Relaxed structures: Ni3Zn2O8

In Ni3Zn2O8, one O atom in 16 (next to 3 Ni) was replaced by N, F or P. All runs used one cell of 26 atoms, in which the atoms and the lattice relaxed.

N substituting for O (next to 3 Ni) in Ni3Zn2O8 (P63mc), 1 in 16, spin-polarized, relaxed in r2SCAN (VASP):
{"group": "P3m1", "cell": {"a": 5.699, "c": 9.015}, "sites": [["N", "1a", 0, 0, 0.8418], ["Ni", "3d", 0.1648, 0.3296, 0.2454], ["Ni", "3d", 0.3304, 0.1652, 0.7488], ["O", "1a", 0, 0, 0.3482], ["O", "1b", "1/3", "2/3", 0.14], ["O", "1c", "2/3", "1/3", 0.6377], ["O", "3d", 0.0376, 0.5188, 0.3627], ["O", "3d", 0.1553, 0.3105, 0.6422], ["O", "3d", 0.309, 0.1545, 0.1386], ["O", "3d", 0.5192, 0.0384, 0.8656], ["Zn", "1b", "1/3", "2/3", 0.5362], ["Zn", "1b", "1/3", "2/3", 0.9162], ["Zn", "1c", "2/3", "1/3", 0.0365], ["Zn", "1c", "2/3", "1/3", 0.4208]]}

N substituting for O (next to 3 Ni) in Ni3Zn2O8 (P63mc), 1 in 16, spin-polarized, relaxed in PBE (VASP):
{"group": "P3m1", "cell": {"a": 5.774, "c": 9.146}, "sites": [["N", "1a", 0, 0, 0.8448], ["Ni", "3d", 0.165, 0.3299, 0.2455], ["Ni", "3d", 0.3283, 0.1642, 0.7483], ["O", "1a", 0, 0, 0.3471], ["O", "1b", "1/3", "2/3", 0.1409], ["O", "1c", "2/3", "1/3", 0.637], ["O", "3d", 0.0384, 0.5192, 0.3629], ["O", "3d", 0.1537, 0.3074, 0.6417], ["O", "3d", 0.309, 0.1545, 0.1396], ["O", "3d", 0.5194, 0.0387, 0.8646], ["Zn", "1b", "1/3", "2/3", 0.5369], ["Zn", "1b", "1/3", "2/3", 0.9152], ["Zn", "1c", "2/3", "1/3", 0.0357], ["Zn", "1c", "2/3", "1/3", 0.4214]]}

F substituting for O (next to 3 Ni) in Ni3Zn2O8 (P63mc), 1 in 16, spin-polarized, relaxed in r2SCAN (VASP):
{"group": "P3m1", "cell": {"a": 5.709, "c": 9.035}, "sites": [["F", "1a", 0, 0, 0.8671], ["Ni", "3d", 0.1649, 0.3298, 0.2458], ["Ni", "3d", 0.3347, 0.1673, 0.7453], ["O", "1a", 0, 0, 0.3482], ["O", "1b", "1/3", "2/3", 0.1402], ["O", "1c", "2/3", "1/3", 0.6349], ["O", "3d", 0.0386, 0.5193, 0.3628], ["O", "3d", 0.1545, 0.3089, 0.6412], ["O", "3d", 0.311, 0.1555, 0.1404], ["O", "3d", 0.5194, 0.0389, 0.8628], ["Zn", "1b", "1/3", "2/3", 0.5362], ["Zn", "1b", "1/3", "2/3", 0.9166], ["Zn", "1c", "2/3", "1/3", 0.0351], ["Zn", "1c", "2/3", "1/3", 0.4136]]}

F substituting for O (next to 3 Ni) in Ni3Zn2O8 (P63mc), 1 in 16, spin-polarized, relaxed in PBE (VASP):
{"group": "P3m1", "cell": {"a": 5.797, "c": 9.126}, "sites": [["F", "1a", 0, 0, 0.8676], ["Ni", "3d", 0.165, 0.3301, 0.2459], ["Ni", "3d", 0.3347, 0.1674, 0.7451], ["O", "1a", 0, 0, 0.3473], ["O", "1b", "1/3", "2/3", 0.1402], ["O", "1c", "2/3", "1/3", 0.6353], ["O", "3d", 0.0395, 0.5197, 0.3631], ["O", "3d", 0.1542, 0.3085, 0.6423], ["O", "3d", 0.3098, 0.1549, 0.1409], ["O", "3d", 0.5201, 0.0403, 0.8627], ["Zn", "1b", "1/3", "2/3", 0.5373], ["Zn", "1b", "1/3", "2/3", 0.9124], ["Zn", "1c", "2/3", "1/3", 0.0366], ["Zn", "1c", "2/3", "1/3", 0.4106]]}

P substituting for O (next to 3 Ni) in Ni3Zn2O8 (P63mc), 1 in 16, spin-polarized, relaxed in r2SCAN (VASP) (doubtful):
{"group": "P3m1", "cell": {"a": 5.767, "c": 9.607}, "sites": [["Ni", "3d", 0.1691, 0.3382, 0.2555], ["Ni", "3d", 0.3386, 0.1693, 0.743], ["O", "1a", 0, 0, 0.3397], ["O", "1b", "1/3", "2/3", 0.1645], ["O", "1c", "2/3", "1/3", 0.63], ["O", "3d", 0.0274, 0.5137, 0.3693], ["O", "3d", 0.1606, 0.3212, 0.6567], ["O", "3d", 0.2844, 0.1422, 0.1053], ["O", "3d", 0.5209, 0.0417, 0.8548], ["P", "1a", 0, 0, 0.0241], ["Zn", "1b", "1/3", "2/3", 0.5202], ["Zn", "1b", "1/3", "2/3", 0.8125], ["Zn", "1c", "2/3", "1/3", 0.0096], ["Zn", "1c", "2/3", "1/3", 0.4323]]}

P substituting for O (next to 3 Ni) in Ni3Zn2O8 (P63mc), 1 in 16, spin-polarized, relaxed in PBE (VASP):
{"group": "P3m1", "cell": {"a": 5.834, "c": 9.817}, "sites": [["Ni", "3d", 0.1687, 0.3374, 0.257], ["Ni", "3d", 0.3374, 0.1687, 0.7415], ["O", "1a", 0, 0, 0.3383], ["O", "1b", "1/3", "2/3", 0.1699], ["O", "1c", "2/3", "1/3", 0.6285], ["O", "3d", 0.0298, 0.5149, 0.371], ["O", "3d", 0.1597, 0.3194, 0.6563], ["O", "3d", 0.2849, 0.1425, 0.1067], ["O", "3d", 0.5213, 0.0427, 0.8519], ["P", "1a", 0, 0, 0.0267], ["Zn", "1b", "1/3", "2/3", 0.522], ["Zn", "1b", "1/3", "2/3", 0.8119], ["Zn", "1c", "2/3", "1/3", 0.0056], ["Zn", "1c", "2/3", "1/3", 0.4309]]}
